Relaxed structures: SrReH9

In SrReH9, every Sr atom was replaced by Ca or Ba. Each began in the structure of SrReH9, and the atoms and the lattice relaxed within its symmetry.

BaReH9 (P63/mmc), relaxed in PBE (VASP):
{"group": "P6_3/mmc", "cell": {"a": 5.256, "c": 9.688}, "sites": [["Ba", "2a", 0, 0, 0], ["H", "6h", 0.1491, 0.2982, 0.25], ["H", "12k", 0.0664, 0.5332, 0.1253], ["Re", "2c", "1/3", "2/3", 0.25]]}

BaReH9 (P63/mmc), held on the lattice of SrReH9, relaxed in PBE (VASP):
{"group": "P6_3/mmc", "cell": {"a": 5.048, "c": 9.23}, "sites": [["Ba", "2a", 0, 0, 0], ["H", "6h", 0.1429, 0.2858, 0.25], ["H", "12k", 0.0552, 0.5276, 0.1204], ["Re", "2c", "1/3", "2/3", 0.25]]}
